Crystal record: NaSnAlF6 (P1)

This crystal was modelled from CsSnAlF6 (P1) by replacing Cs by Na.

We optimised the atoms and lattice with plane-wave PBEsol in our DFT code. We then ran the hybrid HSE06 (VASP) on the result. For comparison we relaxed it with the machine-learned potential PET-MAD-S 1.6+D3(BJ).

Computing times, on virtual CPUs of a shared AMD EPYC server
Method | k-points | One run
PBEsol (our DFT code) | 5×5×4 | 41 s on 1 CPU
DD-r2SCANH (our DFT code) | 3×3×2 | 75 s on 1 CPU
HSE06 (VASP) | 3×3×3 | not given
HSE06+BSE (VASP) | 4×4×4 | not given
PET-MAD-S 1.6+D3(BJ) | n/a | under 1 s on 1 CPU
One run is the wall time to compute the 9-atom cell from scratch, at fixed geometry with those k-points, plus any analysis of its bands, orbitals and charges, which differs between methods. One run of DD-r2SCANH (our DFT code) leaves out the run for its permittivity. Semilocal runs correct the energies, forces and stresses of HSE06 (VASP) for a coarse k-mesh, and a single run's time leaves them out. The time of a method with +BSE in its name includes its semilocal bands and screening, but not the run whose gap it borrows.

The cell's proportions changed by 31% as it relaxed. The HSE06 k-mesh is coarse, which can put its gap about 0.05 eV off.

Property | PBEsol | HSE06 | PET-MAD-S 1.6+D3(BJ)
Band gap (eV) | 4.44 | 5.69 | n/a
Formation energy (eV/atom) | −2.932 | n/a | −3.190
Volume per atom (Å³) | 14.39 | n/a | 12.91
Mean static permittivity | 16.8 | n/a | n/a
Bulk modulus (GPa) | 21 | n/a | 27
Harmonic-mean hole mass (m_e) | 2.25 | 2.05 | n/a

In PBEsol the gap is indirect; the valence edge is mainly Sn s and F p; the conduction edge is mainly Sn p. The hybrid DD-r2SCANH in our DFT code disagrees on the band gap, giving 8.02 eV. r2SCAN in our DFT code has no result, as its relaxation didn't settle in 14 steps. Excitons were added by the Bethe-Salpeter equation (HSE06+BSE, in VASP), on PBEsol bands moved rigidly to the gap of HSE06. In tests, such excitons' binding energies lay up to 35% above those of published calculations. The ions are held still. In a polar crystal their screening weakens the real binding, at times severalfold if it is well under 1 eV. The equation's k-mesh and limited bands can put its refractive index 5% off, or 10% near the absorption edge. HSE06's gap is often 1 to 3 eV too narrow in a wide-gap crystal, and about 1 eV in a thin film, which puts the excitons too low by as much, and an index up to 15% too high. In HSE06+BSE, the lowest direct exciton's binding energy is 1.42 eV, the lowest bright exciton's energy is 4.41 eV and the mean refractive index at 589 nm is 1.74. The binding energy counts from the smallest direct gap, and that exciton is bright.

At 0 K, PBEsol finds no imaginary vibration at the zone centre.

The crystal is triclinic (P1). Its primitive cell in fractional coordinates:
a, b, c = 5.475, 5.422, 5.032 Å; α, β, γ = 95.74°, 82.68°, 62.72°
F 0.9692 0.6129 0.7912
F 0.1385 0.2411 0.3673
F 0.2545 0.6529 0.378
F 0.3781 0.0884 0.7678
F 0.4759 0.5299 0.7823
F 0.6545 0.1497 0.3575
Al 0.3143 0.3712 0.5705
Sn 0.6828 0.6808 0.4727
Na 0.0896 0.9382 0.0653